Tetragonal VHf2NbO8 from first principles

This crystal was built from AlHf2NbO8 (I-4; itself made from ZrGeO4 by substitution) by replacing Al by V.

Our DFT code relaxed the cell in r2SCAN, with our DFT code's soft PAW datasets, plane waves to 500 eV, Gaussian smearing of 0.02 eV. A copy was also relaxed with PBEsol (our DFT code) and the machine-learned potential PET-OMat-S.

Computing times, on virtual CPUs of a shared Intel Xeon (Granite Rapids) server
Method | k-points | One run
r2SCAN (our DFT code) | 5×5×5 | 1.6 min on 4 CPUs
r2SCAN (VASP) | 5×5×5 | not given
PBEsol (our DFT code) | 5×5×5 | 1.8 min on 2 CPUs
TPSS (VASP) | 5×5×5 | not given
PET-OMat-S | n/a | under 1 s on 1 CPU
One run is the wall time to compute the 12-atom cell from scratch, at fixed geometry with those k-points, plus any analysis of its bands, orbitals and charges, which differs between methods.

A machine-learned potential finds that this structure, once disturbed, distorts and gains at least 12 meV per atom. Bulk VHf2NbO8 was computed with parallel spins. At its relaxed geometry under PBEsol, the lower of two antiparallel starts ends within 15 meV per magnetic atom, so the true order is left open.

The crystal is tetragonal, I-4 (No. 82), with a = 4.987 Å, c = 10.351 Å. Its sites are O 8g (0.204, 0.243, 0.3417), 8g (0.265, 0.207, 0.0951); V 2a (0, 0, 0); Nb 2c (0, 1/2, 1/4); Hf 2d (1/2, 0, 1/4), 2b (0, 0, 1/2). Hf has 8 O at 2.11 to 2.28 Å; Nb has 8 O at 1.89 to 2.54 Å; V has 8 O at 1.95 to 2.55 Å.

Property | r2SCAN | PBEsol | PET-OMat-S
Band gap (eV) | 0.88 | 0.00 | n/a
Formation energy (eV/atom) | −3.255 | −2.987 | n/a
Spin moment per atom (μB) | 0.17 | 0.17 | n/a
Volume per atom (Å³) | 10.73 | 10.59 | 11.01
Harmonic-mean electron mass (m_e) | 1.587 | n/a | n/a
Highest TO phonon at Γ (cm⁻¹) | n/a | 755 | 761

In r2SCAN the valence edge is mainly V d; the conduction edge is mainly Nb d.

At 0 K, PBEsol finds it unstable, with imaginary vibration at the zone centre (down to 54i cm⁻¹).